Relaxed structures: C2P2O6S2

In C2P2O6S2 at 6 GPa, every S atom was replaced by Se or Te. Each began in the structure of C2P2O6S2, and the atoms and the lattice relaxed at 6 GPa within its symmetry.

C2P2O6S2 (C2/c), at 6 GPa, relaxed in HSE06+D3 (VASP):
{"group": "C2/c", "cell": {"a": 7.719, "b": 6.973, "c": 11.213, "beta": 94.7}, "sites": [["C", "8f", 0.0262, 0.057, 0.4573], ["O", "8f", 0.091, 0.1319, 0.1274], ["O", "8f", 0.1008, 0.3098, 0.8754], ["O", "8f", 0.1989, 0.398, 0.2818], ["P", "8f", 0.2481, 0.3919, 0.5481], ["S", "8f", 0.2183, 0.4648, 0.875]]}

C2P2O6Te2 (C2/c), at 6 GPa, relaxed in HSE06+D3 (VASP):
{"group": "C2/c", "cell": {"a": 8.72, "b": 6.077, "c": 12.209, "beta": 110.73}, "sites": [["C", "8f", 0.2481, 0.1911, 0.4443], ["O", "8f", 0.0481, 0.4075, 0.6581], ["O", "8f", 0.1086, 0.2391, 0.3495], ["O", "8f", 0.2332, 0.4687, 0.0368], ["P", "8f", 0.0717, 0.2039, 0.5868], ["Te", "8f", 0.1069, 0.2831, 0.1244]]}

C2P2O6Te2 (C2/c), at 6 GPa, relaxed in rVV10 (our DFT code):
{"group": "C2/c", "cell": {"a": 8.828, "b": 6.156, "c": 12.266, "beta": 110.59}, "sites": [["C", "8f", 0.2473, 0.1871, 0.445], ["O", "8f", 0.0494, 0.4079, 0.6627], ["O", "8f", 0.1097, 0.2337, 0.3479], ["O", "8f", 0.2362, 0.4666, 0.0325], ["P", "8f", 0.0743, 0.207, 0.5905], ["Te", "8f", 0.112, 0.2695, 0.1255]]}

C2P2O6Te2 (C2/c), at 6 GPa, relaxed in r2SCAN+D3(BJ) (our DFT code):
{"group": "C2/c", "cell": {"a": 8.724, "b": 6.068, "c": 12.187, "beta": 110.7}, "sites": [["C", "8f", 0.2476, 0.1885, 0.4446], ["O", "8f", 0.0482, 0.4094, 0.6599], ["O", "8f", 0.1083, 0.2348, 0.3488], ["O", "8f", 0.234, 0.4667, 0.0339], ["P", "8f", 0.0728, 0.2061, 0.5888], ["Te", "8f", 0.1096, 0.2742, 0.1247]]}
